Orthorhombic Li2Au2SeS from first principles

Li2Au2SeS was derived from KAuSe (Cmcm) by replacing K by Li, then making a 1 + 1 superlattice of Se and S (001) planes.

How was it computed?
HSE06: hybrid DFT (VASP), gave the structure
r2SCAN: meta-GGA DFT (VASP), relaxed for itself
PET-OMAD-S: machine-learned potential, relaxed for itself
rSCAN: meta-GGA DFT (VASP), at the HSE06 geometry

Computing times, on virtual CPUs of a shared Intel Xeon server
Method | k-points | One run
HSE06 (VASP) | 4×3×4 | 4.1 min on 6 CPUs
r2SCAN (VASP) | 5×4×5 | 2.3 min on 1 CPU
rSCAN (VASP) | 5×4×5 | 94 s on 1 CPU
TM (VASP) | 5×4×5 | 2 min on 1 CPU
M05 (VASP) | 3×3×3 | 3.1 min on 2 CPUs
PET-OMAD-S | n/a | under 1 s on 1 CPU
One run is the wall time to compute the 6-atom cell from scratch, at fixed geometry with those k-points, plus any analysis of its bands, orbitals and charges, which differs between methods. Semilocal runs correct the energies, forces and stresses of HSE06 (VASP) for a coarse k-mesh, and a single run's time leaves them out.

The formation energy's elemental references include the S8 molecule. The HSE06 k-mesh is coarse, which can put its gap about 0.05 eV off.

What does the calculation predict?
Property | HSE06 | r2SCAN | PET-OMAD-S | rSCAN
Band gap (eV) | 1.80 | 1.23 | n/a | 1.34
Formation energy (eV/atom) | −0.737 | −0.742 | −0.604 | n/a
Volume per atom (Å³) | 23.96 | 23.53 | 23.14 | n/a
Bulk modulus (GPa) | n/a | n/a | 27 | n/a
Harmonic-mean electron mass (m_e) | n/a | 0.482 | n/a | 0.453
Harmonic-mean hole mass (m_e) | n/a | 0.44 | n/a | 0.49

In HSE06 the gap is indirect; the valence edge is mainly Au d. M05 typically makes a semiconductor's gap 0.8 eV too wide. The hybrid M05 in the program VASP disagrees on the band gap, giving 2.73 eV.

What is known of its stability?
At 0 K, PET-OMAD-S finds no imaginary vibration in a supercell of 48 atoms.

Where are the atoms?
The crystal is orthorhombic (Amm2). Its primitive cell in POSCAR format:
Li2Au2SeS
1.0
-1.9476 4.1926 0
0 0 5.8445
3.8513 4.3377 0
Li S Se Au
2 1 1 2
Direct
0.7505 0.75 0.499
0.237 0.25 0.5261
0.1773 0.75 0.6455
0.8228 0.25 0.3543
0.0062 0.5013 0.9876
0.0062 0.9987 0.9876